Relaxed structures: Ta2VSi2

In Ta2VSi2, one V atom in 6 was replaced by Cr or Hf. All runs used one cell of 30 atoms, in which the atoms and the lattice relaxed.

Ta2VSi2 (P4/mbm), relaxed in BEEF-vdW (VASP):
{"group": "P4/mbm", "cell": {"a": 6.479, "c": 3.576}, "sites": [["Si", "4h", 0.1309, 0.3691, 0.5], ["Ta", "4g", 0.1715, 0.6715, 0], ["V", "2b", 0, 0, 0.5]]}

Cr substituting for V in Ta2VSi2 (P4/mbm), 1 in 6, spin-polarized, relaxed in r2SCAN (VASP) (doubtful: the cells may be in different spin or electronic states, so their differences needn't come from the stated change):
{"group": "P4/m", "cell": {"a": 6.479, "c": 10.623}, "sites": [["Cr", "1a", 0, 0, 0], ["Si", "4j", 0.1284, 0.3687, 0], ["Si", "8l", 0.1292, 0.3693, 0.3334], ["Ta", "4k", 0.1724, 0.6711, 0.5], ["Ta", "8l", 0.1734, 0.6697, 0.1672], ["V", "1c", 0.5, 0.5, 0], ["V", "2g", 0, 0, 0.333], ["V", "2h", 0.5, 0.5, 0.3323]]}

Cr substituting for V in Ta2VSi2 (P4/mbm), 1 in 6, spin-polarized, relaxed in PBEsol (VASP):
{"group": "P4/m", "cell": {"a": 6.422, "c": 10.638}, "sites": [["Cr", "1a", 0, 0, 0], ["Si", "4j", 0.1285, 0.3651, 0], ["Si", "8l", 0.1312, 0.3683, 0.3333], ["Ta", "4k", 0.1712, 0.6712, 0.5], ["Ta", "8l", 0.1724, 0.6698, 0.1668], ["V", "1c", 0.5, 0.5, 0], ["V", "2g", 0, 0, 0.3316], ["V", "2h", 0.5, 0.5, 0.3323]]}

Cr substituting for V in Ta2VSi2 (P4/mbm), 1 in 6, spin-polarized, relaxed in BEEF-vdW (VASP):
{"group": "P4/m", "cell": {"a": 6.469, "c": 10.74}, "sites": [["Cr", "1a", 0, 0, 0], ["Si", "4j", 0.1282, 0.366, 0], ["Si", "8l", 0.1306, 0.3688, 0.3333], ["Ta", "4k", 0.1716, 0.6715, 0.5], ["Ta", "8l", 0.1729, 0.6699, 0.1669], ["V", "1c", 0.5, 0.5, 0], ["V", "2g", 0, 0, 0.3324], ["V", "2h", 0.5, 0.5, 0.3325]]}

Hf substituting for V in Ta2VSi2 (P4/mbm), 1 in 6, relaxed in r2SCAN (VASP):
{"group": "P4/m", "cell": {"a": 6.537, "c": 10.582}, "sites": [["Hf", "1a", 0, 0, 0], ["Si", "4j", 0.1359, 0.3784, 0], ["Si", "8l", 0.129, 0.3694, 0.334], ["Ta", "4k", 0.1725, 0.6718, 0.5], ["Ta", "8l", 0.1737, 0.6696, 0.1683], ["V", "1c", 0.5, 0.5, 0], ["V", "2g", 0, 0, 0.3348], ["V", "2h", 0.5, 0.5, 0.3349]]}

Hf substituting for V in Ta2VSi2 (P4/mbm), 1 in 6, relaxed in PBEsol (VASP):
{"group": "P4/m", "cell": {"a": 6.515, "c": 10.532}, "sites": [["Hf", "1a", 0, 0, 0], ["Si", "4j", 0.1371, 0.3785, 0], ["Si", "8l", 0.1297, 0.3687, 0.334], ["Ta", "4k", 0.1719, 0.6711, 0.5], ["Ta", "8l", 0.1729, 0.6695, 0.1682], ["V", "1c", 0.5, 0.5, 0], ["V", "2g", 0, 0, 0.3353], ["V", "2h", 0.5, 0.5, 0.3353]]}

Hf substituting for V in Ta2VSi2 (P4/mbm), 1 in 6, relaxed in BEEF-vdW (VASP):
{"group": "P4/m", "cell": {"a": 6.56, "c": 10.64}, "sites": [["Hf", "1a", 0, 0, 0], ["Si", "4j", 0.1363, 0.3786, 0], ["Si", "8l", 0.1292, 0.3691, 0.3341], ["Ta", "4k", 0.1722, 0.6714, 0.5], ["Ta", "8l", 0.1734, 0.6695, 0.1683], ["V", "1c", 0.5, 0.5, 0], ["V", "2g", 0, 0, 0.3349], ["V", "2h", 0.5, 0.5, 0.3352]]}
